LuCuSnS3 (P21/m)

This crystal was modelled from YCuSnS3 (P21/m) by replacing Y by Lu.

Method
The geometry is from PBEsol (420 eV cutoff) under symmetry constraints. Values from the hybrid HSE06 and the machine-learned potential PET-OMAD-S follow a separate relaxation.

Computing times, on virtual CPUs of a shared AMD EPYC server
Method | k-points | One run
PBEsol | 7×3×4 | 65 s on 1 CPU
r2SCAN | 7×3×4 | 61 s on 1 CPU
Hartree-Fock | 4×2×2 | 4.3 min on 1 CPU
HSE06 | 4×2×3 | 78 s on 2 CPUs
PET-OMAD-S | n/a | under 1 s on 1 CPU
One run is the wall time to compute the 12-atom cell from scratch, at fixed geometry with those k-points, plus any analysis of its bands, orbitals and charges, which differs between methods. Semilocal runs correct the energies, forces and stresses of HSE06 for a coarse k-mesh, and a single run's time leaves them out.

The formation energy's elemental references include the S8 molecule. The HSE06 k-mesh is coarse, which can put its gap about 0.05 eV off.

Structure
data_LuCuSnS3
_symmetry_space_group_name_H-M 'P21/m'
_symmetry_Int_Tables_number 11
_cell_length_a 3.835
_cell_length_b 9.866
_cell_length_c 6.604
_cell_angle_alpha 90
_cell_angle_beta 106.35
_cell_angle_gamma 90
loop_
_atom_site_label
_atom_site_fract_x
_atom_site_fract_y
_atom_site_fract_z
S1 0.0673 0.75 0.154
S2 0.6342 0.0626 0.276
Cu1 0.5464 0.25 0.0605
Lu1 0 0 0
Sn1 0.3498 0.25 0.4921

Sn has 3 S at 2.74 Å.

Properties
Property | PBEsol | HSE06 | PET-OMAD-S
Band gap (eV) | 1.03 | 2.01 | n/a
Formation energy (eV/atom) | −1.087 | −1.159 | −1.022
Volume per atom (Å³) | 19.98 | 21.45 | 19.82
Mean static permittivity | 38.1 | n/a | n/a
Harmonic-mean electron mass (m_e) | 0.439 | 0.493 | n/a
Harmonic-mean hole mass (m_e) | 0.62 | 0.61 | n/a

In PBEsol the gap is indirect; the valence edge is mainly S p and Cu d; the conduction edge is mainly Sn p and Lu d. Hartree-Fock typically makes a semiconductor's gap 5.9 eV too wide. Hartree-Fock in a DFT program disagrees on the band gap, giving 7.10 eV.

Stability
At 0 K, PBEsol finds almost no stiffness against one strain.